Orthorhombic Ti8C3N from first principles

This crystal was derived from Ti2N (I41/amd) by replacing 75% of the N by C in an ordered pattern.

Method
We optimised the atoms and lattice with plane-wave PBEsol in Quantum ESPRESSO, keeping the symmetry. For comparison we relaxed it with the machine-learned potential MACE-MPA-0.

Computing times, on virtual CPUs of a shared server
Method | k-points | One run
PBEsol (Quantum ESPRESSO) | 6×6×5 | 2.3 min on 8 CPUs
MACE-MPA-0 | n/a | under 1 s on 1 CPU
One run is the wall time to compute the 12-atom cell from scratch, at fixed geometry with those k-points, plus any analysis of its bands, orbitals and charges, which differs between methods.

The density of states is a broadened average over interpolated bands, and can be 20% or more from the value at the Fermi level itself. The formation energy's elemental references include diamond-cubic C.

Structure
The crystal is orthorhombic (C222). Its primitive cell in POSCAR format:
Ti8C3N
1.0
-2.0916 -2.0916 -4.401
-2.0916 -2.0916 4.401
-4.1876 4.1876 0
C N Ti
3 1 8
Direct
0.5 0 0.2509
0 0.5 0.7491
0 0 0
0.5 0.5 0.5
0.2647 0.2362 0.2516
0.7638 0.7353 0.7484
0.7641 0.2359 0
0.2668 0.7332 0.5
0.7353 0.7638 0.2516
0.2362 0.2647 0.7484
0.2359 0.7641 0
0.7332 0.2668 0.5

Properties
Property | Method and value
Formation energy (eV/atom) | PBEsol gives −0.871, MACE-MPA-0 gives −0.821
Volume per atom (Å³) | PBEsol gives 12.85, MACE-MPA-0 gives 13.20
Bulk modulus (GPa) | MACE-MPA-0 gives 167
Density of states within 0.4 eV of E_F (states/eV per atom) | PBEsol gives 0.67

It has no band gap in PBEsol, and the states at the Fermi level are mainly Ti d.

Stability
At 0 K, MACE-MPA-0 finds no imaginary vibration in a supercell of 48 atoms. Its PBEsol energy of mixing from Ti2N and Ti2C in the I41/amd structure is −5 meV/atom.